Relaxed structures: Pb2Sn2Se3S

In Pb2Sn2Se3S at 1 GPa, every Pb atom was replaced by Cd or Ba. Each began in the structure of Pb2Sn2Se3S, and the atoms and the lattice relaxed at 1 GPa within its symmetry.

Pb2Sn2Se3S (I4/mmm), at 1 GPa, relaxed in PBE (CP2K):
{"group": "I4/mmm", "cell": {"a": 6.08, "c": 12.17}, "sites": [["Pb", "4c", 0, 0.5, 0], ["S", "2b", 0, 0, 0.5], ["Se", "2a", 0, 0, 0], ["Se", "4d", 0, 0.5, 0.25], ["Sn", "4e", 0, 0, 0.256]]}

Cd2Sn2Se3S (I4/mmm), at 1 GPa, relaxed in r2SCAN (our DFT code):
{"group": "I4/mmm", "cell": {"a": 5.792, "c": 11.427}, "sites": [["Cd", "4c", 0, 0.5, 0], ["S", "2b", 0, 0, 0.5], ["Se", "2a", 0, 0, 0], ["Se", "4d", 0, 0.5, 0.25], ["Sn", "4e", 0, 0, 0.2568]]}

Cd2Sn2Se3S (I4/mmm), at 1 GPa, relaxed in LDA (our DFT code):
{"group": "I4/mmm", "cell": {"a": 5.674, "c": 11.203}, "sites": [["Cd", "4c", 0, 0.5, 0], ["S", "2b", 0, 0, 0.5], ["Se", "2a", 0, 0, 0], ["Se", "4d", 0, 0.5, 0.25], ["Sn", "4e", 0, 0, 0.2568]]}

Cd2Sn2Se3S (I4/mmm), at 1 GPa, relaxed in PBE (CP2K):
{"group": "I4/mmm", "cell": {"a": 5.863, "c": 11.59}, "sites": [["Cd", "4c", 0, 0.5, 0], ["S", "2b", 0, 0, 0.5], ["Se", "2a", 0, 0, 0], ["Se", "4d", 0, 0.5, 0.25], ["Sn", "4e", 0, 0, 0.2568]]}

Ba2Sn2Se3S (I4/mmm), at 1 GPa, relaxed in r2SCAN (our DFT code):
{"group": "I4/mmm", "cell": {"a": 6.26, "c": 12.583}, "sites": [["Ba", "4c", 0, 0.5, 0], ["S", "2b", 0, 0, 0.5], ["Se", "2a", 0, 0, 0], ["Se", "4d", 0, 0.5, 0.25], ["Sn", "4e", 0, 0, 0.2561]]}

Ba2Sn2Se3S (I4/mmm), at 1 GPa, relaxed in LDA (our DFT code):
{"group": "I4/mmm", "cell": {"a": 6.122, "c": 12.303}, "sites": [["Ba", "4c", 0, 0.5, 0], ["S", "2b", 0, 0, 0.5], ["Se", "2a", 0, 0, 0], ["Se", "4d", 0, 0.5, 0.25], ["Sn", "4e", 0, 0, 0.2559]]}

Ba2Sn2Se3S (I4/mmm), at 1 GPa, relaxed in PBE (CP2K):
{"group": "I4/mmm", "cell": {"a": 6.322, "c": 12.716}, "sites": [["Ba", "4c", 0, 0.5, 0], ["S", "2b", 0, 0, 0.5], ["Se", "2a", 0, 0, 0], ["Se", "4d", 0, 0.5, 0.25], ["Sn", "4e", 0, 0, 0.2557]]}
